Relaxed structures: CaMnIn4Se8

In CaMnIn4Se8, one In atom in 8 (6-fold site) was replaced by Si or Ga. All runs used one cell of 28 atoms, in which the atoms and the lattice relaxed.

CaMnIn4Se8 (R3m), spin-polarized, relaxed in PBEsol:
{"group": "R3m", "cell": {"a": 8.13, "c": 19.472}, "sites": [["Ca", "3a", 0, 0, 0.9984], ["In", "3a", 0, 0, 0.7613], ["In", "9b", 0.0092, 0.5046, 0.8826], ["Mn", "3a", 0, 0, 0.3789], ["Se", "3a", 0, 0, 0.1398], ["Se", "3a", 0, 0, 0.6236], ["Se", "9b", 0.0339, 0.517, 0.132], ["Se", "9b", 0.1873, 0.3746, 0.9648]]}

Si substituting for In (6-fold site) in CaMnIn4Se8 (R3m), 1 in 8, spin-polarized, relaxed in PBEsol:
28
Lattice="3.9795 -6.9722 0.1033 8.0279 0.0398 0.1033 -3.8615 -2.4452 12.9617" pbc="T T T"
Mn 4.098 -2.366 0.925
In 8.09 -4.671 1.968
Se 2.275 -3.407 2.576
Se 8.068 -7.239 2.679
Se 5.877 -3.393 2.68
Se 4.046 -7.011 2.815
In 2.006 -1.158 4.239
In 4.035 -4.728 4.295
In 6.112 -1.13 4.295
Se 4.04 -2.333 5.726
Se 2.201 -5.946 5.853
Se 0.019 -2.044 5.856
Se 5.759 -5.967 5.959
Ca 7.982 -4.609 6.706
Mn 3.941 -6.95 7.508
In 4.155 -2.399 8.41
Se 5.887 -8.073 9.192
Se 2.225 -7.968 9.264
Se 3.965 -4.955 9.264
Se 0.255 -4.822 9.34
Si 2.011 -5.836 10.748
In 0.15 -2.438 10.743
In 6.166 -5.883 10.846
Se 0.305 -6.797 12.227
Se 1.99 -3.878 12.227
Se 4.044 -7.009 12.257
Se -1.587 -3.758 12.318
Ca 8.127 -9.367 13.134

Si substituting for In (6-fold site) in CaMnIn4Se8 (R3m), 1 in 8, spin-polarized, relaxed in r2SCAN:
28
Lattice="4.0083 -7.0171 0.071 8.0811 0.0373 0.071 -3.9414 -2.4274 13.1808" pbc="T T T"
Ca 12.045 -6.954 0.143
Mn 4.095 -2.364 0.907
In 8.144 -4.702 1.971
Se 2.254 -3.448 2.648
Se 8.121 -7.245 2.719
Se 5.937 -3.428 2.701
Se 4.083 -7.06 2.836
In 4.073 -4.766 4.33
In 2.018 -1.165 4.317
In 6.164 -1.145 4.33
Se 4.069 -2.349 5.802
Se 2.228 -5.989 5.874
Se 0.023 -2.106 5.886
Se 5.844 -5.984 5.957
Ca -0.004 -4.701 6.711
Mn 3.995 -7.009 7.568
In 4.138 -2.389 8.524
Se 5.903 -8.111 9.337
Se 2.158 -8.011 9.405
Se 3.944 -4.918 9.405
Se 0.154 -4.792 9.486
Si 1.885 -5.791 10.868
In 0.067 -2.392 10.927
In 6.113 -5.879 10.998
Se 0.227 -6.817 12.35
Se 1.945 -3.842 12.35
Se 4.072 -7.054 12.473
Se -1.697 -3.723 12.474

Ga substituting for In (6-fold site) in CaMnIn4Se8 (R3m), 1 in 8, spin-polarized, relaxed in PBEsol:
28
Lattice="4.124 -7.0036 0.1688 8.1273 -0.0697 0.1688 -3.7752 -2.443 12.8948" pbc="T T T"
Mn 4.145 -2.393 0.959
In 8.287 -4.785 2.045
Se 2.407 -3.492 2.65
Se 6.035 -3.484 2.692
Se 8.352 -7.343 2.819
Se 4.297 -7.104 2.879
In 4.253 -4.814 4.339
In 6.296 -1.276 4.339
In 2.118 -1.223 4.26
Se 4.183 -2.415 5.771
Se 0.105 -2.104 5.834
Se 2.462 -6.044 5.925
Se 5.999 -6.042 6.003
Ca 8.308 -4.797 6.67
Mn 4.21 -7.053 7.558
In 4.238 -2.447 8.464
Se 6.102 -8.146 9.228
Se 2.447 -8.046 9.273
Se 4.188 -5.03 9.273
Se 0.195 -4.735 9.257
Ga 2.042 -5.802 10.575
In 0.244 -2.452 10.782
In 6.37 -5.989 10.95
Se 0.393 -6.818 12.205
Se 2.098 -3.865 12.205
Se 4.273 -7.09 12.311
Se -1.497 -3.758 12.37
Ca 8.436 -9.493 13.199

Ga substituting for In (6-fold site) in CaMnIn4Se8 (R3m), 1 in 8, spin-polarized, relaxed in r2SCAN:
28
Lattice="4.1558 -7.0381 0.1631 8.1731 -0.08 0.1631 -3.807 -2.4408 13.1219" pbc="T T T"
Ca 12.269 -7.083 0.333
Mn 4.18 -2.413 0.934
In 8.35 -4.821 2.123
Se 2.407 -3.522 2.732
Se 6.101 -3.523 2.76
Se 8.409 -7.362 2.895
Se 4.323 -7.134 2.928
In 2.128 -1.229 4.323
In 4.293 -4.845 4.415
In 6.342 -1.295 4.415
Se 4.218 -2.435 5.903
Se 0.122 -2.157 5.866
Se 2.472 -6.066 5.969
Se 6.084 -6.065 6.029
Ca 0.202 -4.755 6.651
Mn 4.249 -7.092 7.641
In 4.235 -2.445 8.617
Se 6.143 -8.186 9.418
Se 2.413 -8.078 9.438
Se 4.186 -5.009 9.438
Se 0.124 -4.71 9.416
Ga 1.971 -5.777 10.67
In 0.238 -2.446 11.007
In 6.393 -6.022 11.17
Se 0.402 -6.867 12.338
Se 2.13 -3.873 12.338
Se -1.545 -3.747 12.548
Se 4.365 -7.159 12.601
